Computed properties of La2ZrTiO7 (Cmc21)

The starting structure is that of La2Ti2O7 (Cmc2_1), with half of the Ti replaced by Zr in one ordered arrangement.

Method
PBEsol: plane-wave DFT (VASP), gave the structure
MACE-MPA-0: machine-learned potential, relaxed for itself

Computing times, on virtual CPUs of a shared server
Method | k-points | One run
PBEsol (VASP) | 6×4×6 | 3.9 min on 16 CPUs
MACE-MPA-0 | n/a | under 1 s on 1 CPU
One run is the wall time to compute the 22-atom cell from scratch, at fixed geometry with those k-points, plus any analysis of its bands, orbitals and charges, which differs between methods.

In PBEsol, the valence edge lies off the points of symmetry and was only roughly located, which at times puts the hole mass 10% or more off.

Structure
data_La2ZrTiO7
_symmetry_space_group_name_H-M 'Cmc21'
_symmetry_Int_Tables_number 36
_cell_length_a 3.989
_cell_length_b 26.873
_cell_length_c 5.552
_cell_angle_alpha 90
_cell_angle_beta 90
_cell_angle_gamma 90
loop_
_atom_site_label
_atom_site_fract_x
_atom_site_fract_y
_atom_site_fract_z
O1 0 0.2179 0.0642
O2 0 0.1105 0.9529
O3 0 0.6469 0.2408
O4 0 0.4551 0.2403
O5 0 0.0113 0.0399
O6 0 0.0864 0.4493
O7 0 0.2065 0.5598
Ti1 0 0.0565 0.7693
Zr1 0 0.1567 0.2881
La1 0 0.2872 0.3253
La2 0 0.5488 0.2657

Zr has 6 O at 2.02 to 2.24 Å; Ti has 6 O at 1.77 to 2.22 Å.

Properties
Band gap (eV): PBEsol gives 3.03
Formation energy (eV/atom): PBEsol gives −3.498, MACE-MPA-0 gives −3.526
Volume per atom (Å³): PBEsol gives 13.53, MACE-MPA-0 gives 14.10
Bulk modulus (GPa): MACE-MPA-0 gives 116
Harmonic-mean electron mass (m_e): PBEsol gives 1.931
Harmonic-mean hole mass (m_e): PBEsol gives 4.61

In PBEsol the gap is indirect; the valence edge is mainly O p; the conduction edge is mainly Ti d.

Stability
At 0 K, MACE-MPA-0 finds it unstable, with imaginary vibration in a supercell of 44 atoms (down to 62i cm⁻¹).